Relaxed structures: Nb3Mo2

In Nb3Mo2, a fraction x of the Mo atoms was replaced by W. Every composition used one cell of 10 atoms with 4 of these sites, and the atoms and the lattice relaxed.

Nb3Mo2 (Fmmm), relaxed in r2SCAN (our DFT code):
{"group": "Fmmm", "cell": {"a": 4.56, "b": 4.573, "c": 16.239}, "sites": [["Mo", "8i", 0, 0, 0.4001], ["Nb", "4a", 0, 0, 0], ["Nb", "8i", 0, 0, 0.1959]]}

Nb3Mo2 (Fmmm), relaxed in PBEsol (our DFT code):
{"group": "Fmmm", "cell": {"a": 4.527, "b": 4.535, "c": 16.094}, "sites": [["Mo", "8i", 0, 0, 0.4001], ["Nb", "4a", 0, 0, 0], ["Nb", "8i", 0, 0, 0.1965]]}

Nb3Mo2 (Fmmm), relaxed in SG4 (VASP):
{"group": "Fmmm", "cell": {"a": 4.527, "b": 4.536, "c": 16.096}, "sites": [["Mo", "8i", 0, 0, 0.0999], ["Nb", "4b", 0, 0, 0.5], ["Nb", "8i", 0, 0, 0.3035]]}

Nb3Mo2 (Fmmm), relaxed in r2SCAN+rVV10+SOC (our DFT code):
{"group": "Fmmm", "cell": {"a": 4.551, "b": 4.561, "c": 16.197}, "sites": [["Mo", "8i", 0, 0, 0.0999], ["Nb", "4b", 0, 0, 0.5], ["Nb", "8i", 0, 0, 0.304]]}

Nb3Mo2 (Fmmm), relaxed in HSE06 (our DFT code):
{"group": "Fmmm", "cell": {"a": 4.54, "b": 4.551, "c": 16.173}, "sites": [["Mo", "8i", 0, 0, 0.4], ["Nb", "4a", 0, 0, 0], ["Nb", "8i", 0, 0, 0.1951]]}

Nb6Mo3W (Amm2), relaxed in PBEsol (our DFT code):
{"group": "Amm2", "cell": {"a": 4.532, "b": 4.538, "c": 16.106}, "sites": [["Mo", "2a", 0, 0, 0.5996], ["Mo", "2b", 0.5, 0, 0.1001], ["Mo", "2b", 0.5, 0, 0.9], ["Nb", "2a", 0, 0, 0.0004], ["Nb", "2a", 0, 0, 0.1969], ["Nb", "2a", 0, 0, 0.803], ["Nb", "2b", 0.5, 0, 0.3032], ["Nb", "2b", 0.5, 0, 0.5002], ["Nb", "2b", 0.5, 0, 0.6963], ["W", "2a", 0, 0, 0.4002]]}

Nb6Mo3W (Amm2), relaxed in SG4 (VASP):
{"group": "Amm2", "cell": {"a": 4.533, "b": 4.538, "c": 16.111}, "sites": [["Mo", "2a", 0, 0, 0.5996], ["Mo", "2b", 0.5, 0, 0.1001], ["Mo", "2b", 0.5, 0, 0.9], ["Nb", "2a", 0, 0, 0.0004], ["Nb", "2a", 0, 0, 0.1969], ["Nb", "2a", 0, 0, 0.803], ["Nb", "2b", 0.5, 0, 0.3032], ["Nb", "2b", 0.5, 0, 0.5003], ["Nb", "2b", 0.5, 0, 0.6963], ["W", "2a", 0, 0, 0.4002]]}

Nb6Mo3W (Amm2), relaxed in HSE06 (our DFT code):
{"group": "Amm2", "cell": {"a": 4.553, "b": 4.548, "c": 16.185}, "sites": [["Mo", "2a", 0, 0, 0.5997], ["Mo", "2b", 0.5, 0, 0.1004], ["Mo", "2b", 0.5, 0, 0.8998], ["Nb", "2a", 0, 0, 0.0005], ["Nb", "2a", 0, 0, 0.1958], ["Nb", "2a", 0, 0, 0.8042], ["Nb", "2b", 0.5, 0, 0.3044], ["Nb", "2b", 0.5, 0, 0.5004], ["Nb", "2b", 0.5, 0, 0.6948], ["W", "2a", 0, 0, 0.4001]]}

Nb3MoW (Cmcm), relaxed in PBEsol (our DFT code):
{"group": "Cmcm", "cell": {"a": 4.541, "b": 16.122, "c": 4.534}, "sites": [["Mo", "4c", 0, 0.1503, 0.25], ["Nb", "4c", 0, 0.0533, 0.75], ["Nb", "4c", 0, 0.2501, 0.75], ["Nb", "4c", 0, 0.4472, 0.75], ["W", "4c", 0, 0.35, 0.25]]}

Nb3MoW (Cmcm), relaxed in SG4 (VASP):
{"group": "Cmcm", "cell": {"a": 4.54, "b": 16.125, "c": 4.538}, "sites": [["Mo", "4c", 0, 0.1503, 0.25], ["Nb", "4c", 0, 0.0533, 0.75], ["Nb", "4c", 0, 0.2501, 0.75], ["Nb", "4c", 0, 0.4472, 0.75], ["W", "4c", 0, 0.3501, 0.25]]}

Nb3MoW (Cmcm), relaxed in r2SCAN+rVV10+SOC (our DFT code):
{"group": "Cmcm", "cell": {"a": 4.561, "b": 16.208, "c": 4.563}, "sites": [["Mo", "4c", 0, 0.1503, 0.25], ["Nb", "4c", 0, 0.0538, 0.75], ["Nb", "4c", 0, 0.2502, 0.75], ["Nb", "4c", 0, 0.4468, 0.75], ["W", "4c", 0, 0.3501, 0.25]]}

Nb3MoW (Cmcm), relaxed in HSEsol (our DFT code):
{"group": "Cmcm", "cell": {"a": 4.52, "b": 16.096, "c": 4.53}, "sites": [["Mo", "4c", 0, 0.3498, 0.25], ["Nb", "4c", 0, 0.0537, 0.75], ["Nb", "4c", 0, 0.2498, 0.75], ["Nb", "4c", 0, 0.4457, 0.75], ["W", "4c", 0, 0.1497, 0.25]]}

Nb3MoW (Cmcm), relaxed in HSE06 (our DFT code):
{"group": "Cmcm", "cell": {"a": 4.543, "b": 16.198, "c": 4.566}, "sites": [["Mo", "4c", 0, 0.3498, 0.25], ["Nb", "4c", 0, 0.0539, 0.75], ["Nb", "4c", 0, 0.2498, 0.75], ["Nb", "4c", 0, 0.4455, 0.75], ["W", "4c", 0, 0.1497, 0.25]]}

Nb6MoW3 (Amm2), relaxed in PBEsol (our DFT code):
{"group": "Amm2", "cell": {"a": 4.538, "b": 4.544, "c": 16.134}, "sites": [["Mo", "2a", 0, 0, 0.5999], ["Nb", "2a", 0, 0, 0.0004], ["Nb", "2a", 0, 0, 0.1969], ["Nb", "2a", 0, 0, 0.803], ["Nb", "2b", 0.5, 0, 0.3024], ["Nb", "2b", 0.5, 0, 0.5002], ["Nb", "2b", 0.5, 0, 0.6971], ["W", "2a", 0, 0, 0.3998], ["W", "2b", 0.5, 0, 0.0998], ["W", "2b", 0.5, 0, 0.9004]]}

Nb6MoW3 (Amm2), relaxed in SG4 (VASP):
{"group": "Amm2", "cell": {"a": 4.543, "b": 4.543, "c": 16.136}, "sites": [["Mo", "2a", 0, 0, 0.6], ["Nb", "2a", 0, 0, 0.0004], ["Nb", "2a", 0, 0, 0.1969], ["Nb", "2a", 0, 0, 0.803], ["Nb", "2b", 0.5, 0, 0.3024], ["Nb", "2b", 0.5, 0, 0.5003], ["Nb", "2b", 0.5, 0, 0.6971], ["W", "2a", 0, 0, 0.3998], ["W", "2b", 0.5, 0, 0.0998], ["W", "2b", 0.5, 0, 0.9004]]}

Nb6MoW3 (Amm2), relaxed in HSE06 (our DFT code):
{"group": "Amm2", "cell": {"a": 4.571, "b": 4.546, "c": 16.208}, "sites": [["Mo", "2a", 0, 0, 0.3998], ["Nb", "2a", 0, 0, 0.1959], ["Nb", "2a", 0, 0, 0.8042], ["Nb", "2a", 0, 0, 0.9995], ["Nb", "2b", 0.5, 0, 0.3039], ["Nb", "2b", 0.5, 0, 0.4997], ["Nb", "2b", 0.5, 0, 0.6968], ["W", "2a", 0, 0, 0.6005], ["W", "2b", 0.5, 0, 0.0997], ["W", "2b", 0.5, 0, 0.9001]]}

Nb3W2 (Fmmm), relaxed in r2SCAN (our DFT code):
{"group": "Fmmm", "cell": {"a": 4.574, "b": 4.585, "c": 16.253}, "sites": [["Nb", "4a", 0, 0, 0], ["Nb", "8i", 0, 0, 0.1968], ["W", "8i", 0, 0, 0.4001]]}

Nb3W2 (Fmmm), relaxed in PBEsol (our DFT code):
{"group": "Fmmm", "cell": {"a": 4.544, "b": 4.546, "c": 16.144}, "sites": [["Nb", "4b", 0, 0, 0.5], ["Nb", "8i", 0, 0, 0.3027], ["W", "8i", 0, 0, 0.0999]]}

Nb3W2 (Fmmm), relaxed in SG4 (VASP):
{"group": "Fmmm", "cell": {"a": 4.546, "b": 4.549, "c": 16.141}, "sites": [["Nb", "4a", 0, 0, 0], ["Nb", "8i", 0, 0, 0.1974], ["W", "8i", 0, 0, 0.4001]]}

Nb3W2 (Fmmm), relaxed in r2SCAN+rVV10+SOC (our DFT code):
{"group": "Fmmm", "cell": {"a": 4.565, "b": 4.571, "c": 16.216}, "sites": [["Nb", "4a", 0, 0, 0], ["Nb", "8i", 0, 0, 0.1969], ["W", "8i", 0, 0, 0.4001]]}
